Relaxed structures: SiGe

In SiGe, every Si atom was replaced by Ti, Sn or Ta. Each began in the structure of SiGe, and the atoms and the lattice relaxed within its symmetry.

SiGe (R-3m), relaxed in PBE:
{"group": "R-3m", "cell": {"a": 3.961, "c": 19.425}, "sites": [["Ge", "6c", 0, 0, 0.1892], ["Si", "6c", 0, 0, 0.3141]]}
